Sc4AsS4 (I4/m)

The starting structure is a calculated one from the Alexandria database (agm006044548).

r2SCAN: meta-GGA DFT (VASP), gave the structure
PBEsol: plane-wave DFT (VASP), relaxed for itself
MACE-MPA-0: machine-learned potential, relaxed for itself

Computing times, on virtual CPUs of a shared Intel Xeon server
Method | k-points | One run
r2SCAN (VASP) | 7×7×7 | not given
r2SCAN (GPAW) | 7×7×7 | 21 min on 8 CPUs
PBEsol (VASP) | 7×7×7 | not given
MS1 (VASP) | 7×7×7 | not given
revTPSS (VASP) | 7×7×7 | not given
MACE-MPA-0 | n/a | under 1 s on 1 CPU
One run is the wall time to compute the 9-atom cell from scratch, at fixed geometry with those k-points, plus any analysis of its bands, orbitals and charges, which differs between methods.

The formation energy's elemental references include the S8 molecule. The density of states is a broadened average over interpolated bands, and can be 20% or more from the value at the Fermi level itself.

The crystal is tetragonal, I4/m (No. 87), with a = 8.363 Å, c = 5.227 Å. Its sites are S 8h (0.398, 0.190, 0); Sc 8h (0.103, 0.295, 0); As 2a (0, 0, 0).

Property | Method and value
Formation energy (eV/atom) | r2SCAN gives −2.019, PBEsol gives −1.821, MACE-MPA-0 gives −1.769
Volume per atom (Å³) | r2SCAN gives 20.31, PBEsol gives 19.46, MACE-MPA-0 gives 20.09
Bulk modulus (GPa) | MACE-MPA-0 gives 72
Density of states at E_F (states/eV per atom) | r2SCAN gives 0.29, PBEsol gives 0.26

It has no band gap in r2SCAN, and the states at the Fermi level are mainly Sc d.

At 0 K, MACE-MPA-0 finds no imaginary vibration in a supercell of 72 atoms.